Monoclinic Ti5Cd2 from first principles

This crystal was modelled from Ti5In2 (C2/m) by replacing In by Cd.

How was it computed?
Structure relaxed by r2SCAN in the program VASP. Also run on that structure: RPA@r2SCAN (VASP). Relaxed separately: PBEsol (Quantum ESPRESSO) and the machine-learned potential PET-OMat-S.

Computing times, on virtual CPUs of a shared AMD EPYC server
Method | k-points | One run
r2SCAN (VASP) | 10×10×6 | not given
r2SCAN (GPAW) | 10×10×6 | 8.9 min on 8 CPUs
PBEsol (Quantum ESPRESSO) | 10×10×6 | not given
TM (VASP) | 10×10×6 | not given
RPA@r2SCAN (VASP) | n/a | not given
PET-OMat-S | n/a | under 1 s on 1 CPU
One run is the wall time to compute the 7-atom cell from scratch, at fixed geometry with those k-points, plus any analysis of its bands, orbitals and charges, which differs between methods. The RPA's time for a cell covers about twenty starts of its program, on the primitive cell and several k-meshes, which count as one run.

The RPA's numerical error is about 5 meV per atom in a crystal with a clear gap and 15 in one without, or at times three times that, so it doesn't resolve smaller differences. The density of states is a broadened average over interpolated bands, and can be 20% or more from the value at the Fermi level itself.

Where are the atoms?
data_Ti5Cd2
_symmetry_space_group_name_H-M 'C2/m'
_symmetry_Int_Tables_number 12
_cell_length_a 9.67
_cell_length_b 3.989
_cell_length_c 6.55
_cell_angle_alpha 90
_cell_angle_beta 97.12
_cell_angle_gamma 90
loop_
_atom_site_label
_atom_site_fract_x
_atom_site_fract_y
_atom_site_fract_z
Ti1 0 0 0
Ti2 0.1509 0 0.4209
Ti3 0.7202 0 0.1393
Cd1 0.4322 0 0.2877

What does the calculation predict?
Formation energy (eV/atom): r2SCAN gives 0.046, PBEsol gives 0.020, RPA@r2SCAN gives 0.039, PET-OMat-S gives 0.045
Volume per atom (Å³): r2SCAN gives 17.91, PBEsol gives 17.28, PET-OMat-S gives 18.13
Bulk modulus (GPa): PET-OMat-S gives 94
Density of states at E_F (states/eV per atom): r2SCAN gives 1.24, PBEsol gives 1.34

It has no band gap in r2SCAN, and the states at the Fermi level are mainly Ti d.

What is known of its stability?
At 0 K, PET-OMat-S finds no imaginary vibration in a supercell of 56 atoms. In r2SCAN it is unstable against its elements.